Relaxed structures: ZrPt2S2Te4

Biaxial strain was applied to ZrPt2S2Te4 in the (0001) plane. Positive strain is tensile. Indices refer to the conventional cell of the ordered crystal (P3m1). The atoms and the rest of the lattice relaxed, so that the only stress is the imposed one.

ZrPt2S2Te4 (P3m1), relaxed in rVV10 (our DFT code):
{"group": "P3m1", "cell": {"a": 3.907, "c": 17.128}, "sites": [["Pt", "1a", 0, 0, 0.0118], ["Pt", "1a", 0, 0, 0.3071], ["S", "1b", "1/3", "2/3", 0.0766], ["S", "1c", "2/3", "1/3", 0.9463], ["Te", "1b", "1/3", "2/3", 0.395], ["Te", "1b", "1/3", "2/3", 0.7895], ["Te", "1c", "2/3", "1/3", 0.2202], ["Te", "1c", "2/3", "1/3", 0.5725], ["Zr", "1a", 0, 0, 0.681]]}

ZrPt2S2Te4 (P3m1), relaxed in LDA (VASP):
{"group": "P3m1", "cell": {"a": 3.804, "c": 16.069}, "sites": [["Pt", "1a", 0, 0, 0.0129], ["Pt", "1a", 0, 0, 0.3067], ["S", "1b", "1/3", "2/3", 0.0794], ["S", "1c", "2/3", "1/3", 0.9453], ["Te", "1b", "1/3", "2/3", 0.3976], ["Te", "1b", "1/3", "2/3", 0.7946], ["Te", "1c", "2/3", "1/3", 0.2162], ["Te", "1c", "2/3", "1/3", 0.5666], ["Zr", "1a", 0, 0, 0.6806]]}

ZrPt2S2Te4 (P3m1), relaxed in BEEF-vdW (VASP):
{"group": "P3m1", "cell": {"a": 3.859, "c": 18.296}, "sites": [["Pt", "1a", 0, 0, 0.0095], ["Pt", "1a", 0, 0, 0.3088], ["S", "1b", "1/3", "2/3", 0.07], ["S", "1c", "2/3", "1/3", 0.9484], ["Te", "1b", "1/3", "2/3", 0.3916], ["Te", "1b", "1/3", "2/3", 0.7839], ["Te", "1c", "2/3", "1/3", 0.2266], ["Te", "1c", "2/3", "1/3", 0.5794], ["Zr", "1a", 0, 0, 0.6818]]}

ZrPt2S2Te4 (P3m1), relaxed in r2SCAN+rVV10+SOC (our DFT code):
{"group": "P3m1", "cell": {"a": 3.836, "c": 17.119}, "sites": [["Pt", "1a", 0, 0, 0.0133], ["Pt", "1a", 0, 0, 0.3052], ["S", "1b", "1/3", "2/3", 0.0767], ["S", "1c", "2/3", "1/3", 0.949], ["Te", "1b", "1/3", "2/3", 0.3915], ["Te", "1b", "1/3", "2/3", 0.7891], ["Te", "1c", "2/3", "1/3", 0.2203], ["Te", "1c", "2/3", "1/3", 0.5736], ["Zr", "1a", 0, 0, 0.6814]]}

ZrPt2S2Te4 (P3m1), relaxed in optB88-vdW (CP2K):
{"group": "P3m1", "cell": {"a": 3.888, "c": 17.534}, "sites": [["Pt", "1a", 0, 0, 0.0114], ["Pt", "1a", 0, 0, 0.3057], ["S", "1b", "1/3", "2/3", 0.0746], ["S", "1c", "2/3", "1/3", 0.9475], ["Te", "1b", "1/3", "2/3", 0.3926], ["Te", "1b", "1/3", "2/3", 0.7886], ["Te", "1c", "2/3", "1/3", 0.2202], ["Te", "1c", "2/3", "1/3", 0.5768], ["Zr", "1a", 0, 0, 0.6827]]}

ZrPt2S2Te4 (P3m1), +0.75% biaxial strain in the (0001) plane, relaxed in r2SCAN+rVV10 (our DFT code):
{"group": "P3m1", "cell": {"a": 3.871, "c": 16.864}, "sites": [["Pt", "1a", 0, 0, 0.0144], ["Pt", "1a", 0, 0, 0.304], ["S", "1b", "1/3", "2/3", 0.0778], ["S", "1c", "2/3", "1/3", 0.9503], ["Te", "1b", "1/3", "2/3", 0.3902], ["Te", "1b", "1/3", "2/3", 0.7895], ["Te", "1c", "2/3", "1/3", 0.2194], ["Te", "1c", "2/3", "1/3", 0.573], ["Zr", "1a", 0, 0, 0.6813]]}

ZrPt2S2Te4 (P3m1), +0.75% biaxial strain in the (0001) plane, relaxed in rVV10 (our DFT code):
{"group": "P3m1", "cell": {"a": 3.936, "c": 16.966}, "sites": [["Pt", "1a", 0, 0, 0.0122], ["Pt", "1a", 0, 0, 0.3073], ["S", "1b", "1/3", "2/3", 0.0769], ["S", "1c", "2/3", "1/3", 0.9468], ["Te", "1b", "1/3", "2/3", 0.3949], ["Te", "1b", "1/3", "2/3", 0.7891], ["Te", "1c", "2/3", "1/3", 0.2205], ["Te", "1c", "2/3", "1/3", 0.5718], ["Zr", "1a", 0, 0, 0.6806]]}

ZrPt2S2Te4 (P3m1), +0.75% biaxial strain in the (0001) plane, relaxed in LDA (VASP):
{"group": "P3m1", "cell": {"a": 3.833, "c": 15.951}, "sites": [["Pt", "1a", 0, 0, 0.0133], ["Pt", "1a", 0, 0, 0.3065], ["S", "1b", "1/3", "2/3", 0.0794], ["S", "1c", "2/3", "1/3", 0.9461], ["Te", "1b", "1/3", "2/3", 0.397], ["Te", "1b", "1/3", "2/3", 0.7943], ["Te", "1c", "2/3", "1/3", 0.2165], ["Te", "1c", "2/3", "1/3", 0.5664], ["Zr", "1a", 0, 0, 0.6805]]}

ZrPt2S2Te4 (P3m1), +0.75% biaxial strain in the (0001) plane, relaxed in BEEF-vdW (VASP):
{"group": "P3m1", "cell": {"a": 3.888, "c": 17.903}, "sites": [["Pt", "1a", 0, 0, 0.0122], ["Pt", "1a", 0, 0, 0.3062], ["S", "1b", "1/3", "2/3", 0.0734], ["S", "1c", "2/3", "1/3", 0.9504], ["Te", "1b", "1/3", "2/3", 0.3898], ["Te", "1b", "1/3", "2/3", 0.7851], ["Te", "1c", "2/3", "1/3", 0.2238], ["Te", "1c", "2/3", "1/3", 0.5777], ["Zr", "1a", 0, 0, 0.6815]]}

ZrPt2S2Te4 (P3m1), +0.75% biaxial strain in the (0001) plane, relaxed in r2SCAN+rVV10+SOC (our DFT code):
{"group": "P3m1", "cell": {"a": 3.865, "c": 16.926}, "sites": [["Pt", "1a", 0, 0, 0.0138], ["Pt", "1a", 0, 0, 0.3051], ["S", "1b", "1/3", "2/3", 0.0773], ["S", "1c", "2/3", "1/3", 0.9496], ["Te", "1b", "1/3", "2/3", 0.3912], ["Te", "1b", "1/3", "2/3", 0.789], ["Te", "1c", "2/3", "1/3", 0.2202], ["Te", "1c", "2/3", "1/3", 0.5727], ["Zr", "1a", 0, 0, 0.681]]}

ZrPt2S2Te4 (P3m1), +0.75% biaxial strain in the (0001) plane, relaxed in optB88-vdW (CP2K):
{"group": "P3m1", "cell": {"a": 3.917, "c": 17.347}, "sites": [["Pt", "1a", 0, 0, 0.012], ["Pt", "1a", 0, 0, 0.3054], ["S", "1b", "1/3", "2/3", 0.075], ["S", "1c", "2/3", "1/3", 0.9482], ["Te", "1b", "1/3", "2/3", 0.3922], ["Te", "1b", "1/3", "2/3", 0.7886], ["Te", "1c", "2/3", "1/3", 0.2199], ["Te", "1c", "2/3", "1/3", 0.5763], ["Zr", "1a", 0, 0, 0.6825]]}

ZrPt2S2Te4 (P3m1), +1.5% biaxial strain in the (0001) plane, relaxed in r2SCAN+rVV10 (our DFT code):
{"group": "P3m1", "cell": {"a": 3.9, "c": 16.713}, "sites": [["Pt", "1a", 0, 0, 0.0149], ["Pt", "1a", 0, 0, 0.304], ["S", "1b", "1/3", "2/3", 0.078], ["S", "1c", "2/3", "1/3", 0.9511], ["Te", "1b", "1/3", "2/3", 0.3898], ["Te", "1b", "1/3", "2/3", 0.7893], ["Te", "1c", "2/3", "1/3", 0.2195], ["Te", "1c", "2/3", "1/3", 0.5725], ["Zr", "1a", 0, 0, 0.681]]}

ZrPt2S2Te4 (P3m1), +1.5% biaxial strain in the (0001) plane, relaxed in rVV10 (our DFT code):
{"group": "P3m1", "cell": {"a": 3.965, "c": 16.818}, "sites": [["Pt", "1a", 0, 0, 0.0125], ["Pt", "1a", 0, 0, 0.3072], ["S", "1b", "1/3", "2/3", 0.077], ["S", "1c", "2/3", "1/3", 0.9475], ["Te", "1b", "1/3", "2/3", 0.3944], ["Te", "1b", "1/3", "2/3", 0.7889], ["Te", "1c", "2/3", "1/3", 0.2206], ["Te", "1c", "2/3", "1/3", 0.5715], ["Zr", "1a", 0, 0, 0.6804]]}

ZrPt2S2Te4 (P3m1), +1.5% biaxial strain in the (0001) plane, relaxed in LDA (VASP):
{"group": "P3m1", "cell": {"a": 3.861, "c": 15.844}, "sites": [["Pt", "1a", 0, 0, 0.0136], ["Pt", "1a", 0, 0, 0.3064], ["S", "1b", "1/3", "2/3", 0.0793], ["S", "1c", "2/3", "1/3", 0.947], ["Te", "1b", "1/3", "2/3", 0.3963], ["Te", "1b", "1/3", "2/3", 0.794], ["Te", "1c", "2/3", "1/3", 0.2168], ["Te", "1c", "2/3", "1/3", 0.5662], ["Zr", "1a", 0, 0, 0.6803]]}

ZrPt2S2Te4 (P3m1), +1.5% biaxial strain in the (0001) plane, relaxed in BEEF-vdW (VASP):
{"group": "P3m1", "cell": {"a": 3.917, "c": 17.659}, "sites": [["Pt", "1a", 0, 0, 0.0133], ["Pt", "1a", 0, 0, 0.3055], ["S", "1b", "1/3", "2/3", 0.0746], ["S", "1c", "2/3", "1/3", 0.9514], ["Te", "1b", "1/3", "2/3", 0.3892], ["Te", "1b", "1/3", "2/3", 0.7852], ["Te", "1c", "2/3", "1/3", 0.223], ["Te", "1c", "2/3", "1/3", 0.5767], ["Zr", "1a", 0, 0, 0.6811]]}

ZrPt2S2Te4 (P3m1), +1.5% biaxial strain in the (0001) plane, relaxed in r2SCAN+rVV10+SOC (our DFT code):
{"group": "P3m1", "cell": {"a": 3.893, "c": 16.759}, "sites": [["Pt", "1a", 0, 0, 0.0143], ["Pt", "1a", 0, 0, 0.305], ["S", "1b", "1/3", "2/3", 0.0776], ["S", "1c", "2/3", "1/3", 0.9503], ["Te", "1b", "1/3", "2/3", 0.391], ["Te", "1b", "1/3", "2/3", 0.7888], ["Te", "1c", "2/3", "1/3", 0.2203], ["Te", "1c", "2/3", "1/3", 0.5721], ["Zr", "1a", 0, 0, 0.6807]]}

ZrPt2S2Te4 (P3m1), +1.5% biaxial strain in the (0001) plane, relaxed in optB88-vdW (CP2K):
{"group": "P3m1", "cell": {"a": 3.947, "c": 17.18}, "sites": [["Pt", "1a", 0, 0, 0.0124], ["Pt", "1a", 0, 0, 0.3053], ["S", "1b", "1/3", "2/3", 0.0753], ["S", "1c", "2/3", "1/3", 0.9488], ["Te", "1b", "1/3", "2/3", 0.3918], ["Te", "1b", "1/3", "2/3", 0.7884], ["Te", "1c", "2/3", "1/3", 0.2198], ["Te", "1c", "2/3", "1/3", 0.5758], ["Zr", "1a", 0, 0, 0.6822]]}

ZrPt2S2Te4 (P3m1), +2.25% biaxial strain in the (0001) plane, relaxed in r2SCAN+rVV10 (our DFT code):
{"group": "P3m1", "cell": {"a": 3.929, "c": 16.577}, "sites": [["Pt", "1a", 0, 0, 0.0153], ["Pt", "1a", 0, 0, 0.3039], ["S", "1b", "1/3", "2/3", 0.0781], ["S", "1c", "2/3", "1/3", 0.9519], ["Te", "1b", "1/3", "2/3", 0.3894], ["Te", "1b", "1/3", "2/3", 0.789], ["Te", "1c", "2/3", "1/3", 0.2196], ["Te", "1c", "2/3", "1/3", 0.572], ["Zr", "1a", 0, 0, 0.6807]]}

ZrPt2S2Te4 (P3m1), +2.25% biaxial strain in the (0001) plane, relaxed in rVV10 (our DFT code):
{"group": "P3m1", "cell": {"a": 3.995, "c": 16.686}, "sites": [["Pt", "1a", 0, 0, 0.0129], ["Pt", "1a", 0, 0, 0.3071], ["S", "1b", "1/3", "2/3", 0.0771], ["S", "1c", "2/3", "1/3", 0.9482], ["Te", "1b", "1/3", "2/3", 0.3939], ["Te", "1b", "1/3", "2/3", 0.7887], ["Te", "1c", "2/3", "1/3", 0.2207], ["Te", "1c", "2/3", "1/3", 0.5711], ["Zr", "1a", 0, 0, 0.6803]]}

ZrPt2S2Te4 (P3m1), +2.25% biaxial strain in the (0001) plane, relaxed in LDA (VASP):
{"group": "P3m1", "cell": {"a": 3.89, "c": 15.742}, "sites": [["Pt", "1a", 0, 0, 0.014], ["Pt", "1a", 0, 0, 0.3063], ["S", "1b", "1/3", "2/3", 0.0792], ["S", "1c", "2/3", "1/3", 0.948], ["Te", "1b", "1/3", "2/3", 0.3956], ["Te", "1b", "1/3", "2/3", 0.7938], ["Te", "1c", "2/3", "1/3", 0.217], ["Te", "1c", "2/3", "1/3", 0.5661], ["Zr", "1a", 0, 0, 0.6802]]}

ZrPt2S2Te4 (P3m1), +2.25% biaxial strain in the (0001) plane, relaxed in BEEF-vdW (VASP):
{"group": "P3m1", "cell": {"a": 3.946, "c": 17.457}, "sites": [["Pt", "1a", 0, 0, 0.014], ["Pt", "1a", 0, 0, 0.3052], ["S", "1b", "1/3", "2/3", 0.0753], ["S", "1c", "2/3", "1/3", 0.9522], ["Te", "1b", "1/3", "2/3", 0.3888], ["Te", "1b", "1/3", "2/3", 0.7851], ["Te", "1c", "2/3", "1/3", 0.2227], ["Te", "1c", "2/3", "1/3", 0.5759], ["Zr", "1a", 0, 0, 0.6807]]}

ZrPt2S2Te4 (P3m1), +2.25% biaxial strain in the (0001) plane, relaxed in r2SCAN+rVV10+SOC (our DFT code):
{"group": "P3m1", "cell": {"a": 3.922, "c": 16.613}, "sites": [["Pt", "1a", 0, 0, 0.0147], ["Pt", "1a", 0, 0, 0.305], ["S", "1b", "1/3", "2/3", 0.0778], ["S", "1c", "2/3", "1/3", 0.9511], ["Te", "1b", "1/3", "2/3", 0.3906], ["Te", "1b", "1/3", "2/3", 0.7885], ["Te", "1c", "2/3", "1/3", 0.2203], ["Te", "1c", "2/3", "1/3", 0.5716], ["Zr", "1a", 0, 0, 0.6804]]}

ZrPt2S2Te4 (P3m1), +2.25% biaxial strain in the (0001) plane, relaxed in optB88-vdW (CP2K):
{"group": "P3m1", "cell": {"a": 3.976, "c": 17.023}, "sites": [["Pt", "1a", 0, 0, 0.0129], ["Pt", "1a", 0, 0, 0.3051], ["S", "1b", "1/3", "2/3", 0.0757], ["S", "1c", "2/3", "1/3", 0.9496], ["Te", "1b", "1/3", "2/3", 0.3915], ["Te", "1b", "1/3", "2/3", 0.7883], ["Te", "1c", "2/3", "1/3", 0.2197], ["Te", "1c", "2/3", "1/3", 0.5753], ["Zr", "1a", 0, 0, 0.6819]]}

ZrPt2S2Te4 (P3m1), +2.25% biaxial strain in the (0001) plane, other dimensions held, relaxed in r2SCAN+rVV10 (our DFT code):
{"group": "P3m1", "cell": {"a": 3.929, "c": 17.036}, "sites": [["Pt", "1a", 0, 0, 0.016], ["Pt", "1a", 0, 0, 0.3021], ["S", "1b", "1/3", "2/3", 0.0773], ["S", "1c", "2/3", "1/3", 0.954], ["Te", "1b", "1/3", "2/3", 0.3858], ["Te", "1b", "1/3", "2/3", 0.7876], ["Te", "1c", "2/3", "1/3", 0.2197], ["Te", "1c", "2/3", "1/3", 0.5757], ["Zr", "1a", 0, 0, 0.6818]]}

ZrPt2S2Te4 (P3m1), +2.25% biaxial strain in the (0001) plane, other dimensions held, relaxed in rVV10 (our DFT code):
{"group": "P3m1", "cell": {"a": 3.995, "c": 17.132}, "sites": [["Pt", "1a", 0, 0, 0.0133], ["Pt", "1a", 0, 0, 0.3058], ["S", "1b", "1/3", "2/3", 0.0763], ["S", "1c", "2/3", "1/3", 0.95], ["Te", "1b", "1/3", "2/3", 0.3911], ["Te", "1b", "1/3", "2/3", 0.787], ["Te", "1c", "2/3", "1/3", 0.2213], ["Te", "1c", "2/3", "1/3", 0.5743], ["Zr", "1a", 0, 0, 0.6809]]}

ZrPt2S2Te4 (P3m1), +2.25% biaxial strain in the (0001) plane, other dimensions held, relaxed in LDA (VASP):
{"group": "P3m1", "cell": {"a": 3.89, "c": 16.071}, "sites": [["Pt", "1a", 0, 0, 0.0146], ["Pt", "1a", 0, 0, 0.3055], ["S", "1b", "1/3", "2/3", 0.0788], ["S", "1c", "2/3", "1/3", 0.9496], ["Te", "1b", "1/3", "2/3", 0.3936], ["Te", "1b", "1/3", "2/3", 0.7919], ["Te", "1c", "2/3", "1/3", 0.2178], ["Te", "1c", "2/3", "1/3", 0.5679], ["Zr", "1a", 0, 0, 0.6801]]}

ZrPt2S2Te4 (P3m1), +2.25% biaxial strain in the (0001) plane, other dimensions held, relaxed in BEEF-vdW (VASP):
{"group": "P3m1", "cell": {"a": 3.946, "c": 18.308}, "sites": [["Pt", "1a", 0, 0, 0.0193], ["Pt", "1a", 0, 0, 0.3041], ["S", "1b", "1/3", "2/3", 0.0777], ["S", "1c", "2/3", "1/3", 0.9602], ["Te", "1b", "1/3", "2/3", 0.3842], ["Te", "1b", "1/3", "2/3", 0.7765], ["Te", "1c", "2/3", "1/3", 0.2252], ["Te", "1c", "2/3", "1/3", 0.5763], ["Zr", "1a", 0, 0, 0.6766]]}

ZrPt2S2Te4 (P3m1), +2.25% biaxial strain in the (0001) plane, other dimensions held, relaxed in r2SCAN+rVV10+SOC (our DFT code):
{"group": "P3m1", "cell": {"a": 3.922, "c": 17.113}, "sites": [["Pt", "1a", 0, 0, 0.0154], ["Pt", "1a", 0, 0, 0.3033], ["S", "1b", "1/3", "2/3", 0.0768], ["S", "1c", "2/3", "1/3", 0.9533], ["Te", "1b", "1/3", "2/3", 0.3869], ["Te", "1b", "1/3", "2/3", 0.7868], ["Te", "1c", "2/3", "1/3", 0.2208], ["Te", "1c", "2/3", "1/3", 0.5754], ["Zr", "1a", 0, 0, 0.6814]]}

ZrPt2S2Te4 (P3m1), +2.25% biaxial strain in the (0001) plane, other dimensions held, relaxed in optB88-vdW (CP2K):
{"group": "P3m1", "cell": {"a": 3.976, "c": 17.517}, "sites": [["Pt", "1a", 0, 0, 0.013], ["Pt", "1a", 0, 0, 0.3039], ["S", "1b", "1/3", "2/3", 0.0742], ["S", "1c", "2/3", "1/3", 0.9512], ["Te", "1b", "1/3", "2/3", 0.3884], ["Te", "1b", "1/3", "2/3", 0.7867], ["Te", "1c", "2/3", "1/3", 0.2206], ["Te", "1c", "2/3", "1/3", 0.5789], ["Zr", "1a", 0, 0, 0.683]]}
